Trigonal TaSi6C3Ge4 from first principles

This crystal was derived from SnSi6C3Ge4 (R3m; itself made from SiGe by substitution) by replacing Sn by Ta.

Structure relaxed by r2SCAN in the program VASP. Also run on that structure: SOGGA (VASP). Relaxed separately: PBEsol (VASP) and the machine-learned potential PET-MAD-S 1.6.

Computing times, on virtual CPUs of a shared Intel Xeon server
Method | k-points | One run
r2SCAN (VASP) | 9×9×9 | 4.4 min on 12 CPUs
PBEsol (VASP) | 9×9×9 | 2.3 min on 8 CPUs
SOGGA (VASP) | 9×9×9 | 11 min on 2 CPUs
PET-MAD-S 1.6 | n/a | under 1 s on 1 CPU
One run is the wall time to compute the 14-atom cell from scratch, at fixed geometry with those k-points, plus any analysis of its bands, orbitals and charges, which differs between methods.

The formation energy's elemental references include diamond-cubic C. SOGGA is a GGA for solids, which keeps the gradient expansion to second order. The density of states is a broadened average over interpolated bands, and can be 20% or more from the value at the Fermi level itself.

The crystal is trigonal, R3m (No. 160, hexagonal axes), with a = 3.552 Å, c = 63.655 Å. Its sites are C 3a (0, 0, 0.8899), 3a (0, 0, 0.7455), 3a (0, 0, 0.0404); Si 3a (0, 0, 0.0105), 3a (0, 0, 0.2906), 3a (0, 0, 0.8604), 3a (0, 0, 0.1402), 3a (0, 0, 0.4208), 3a (0, 0, 0.7158); Ge 3a (0, 0, 0.3277), 3a (0, 0, 0.6069), 3a (0, 0, 0.1771), 3a (0, 0, 0.4580); Ta 3a (0, 0, 0.5662).

Property | r2SCAN | PBEsol | PET-MAD-S 1.6 | SOGGA
Formation energy (eV/atom) | 0.304 | 0.318 | 0.286 | n/a
Volume per atom (Å³) | 16.56 | 16.32 | 16.58 | n/a
Bulk modulus (GPa) | n/a | n/a | 114 | n/a
Density of states within 0.4 eV of E_F (states/eV per atom) | 0.19 | 0.26 | n/a | 0.24

It has no band gap in r2SCAN.

At 0 K, PET-MAD-S 1.6 finds no imaginary vibration in a supercell of 56 atoms. In r2SCAN it is unstable against its elements.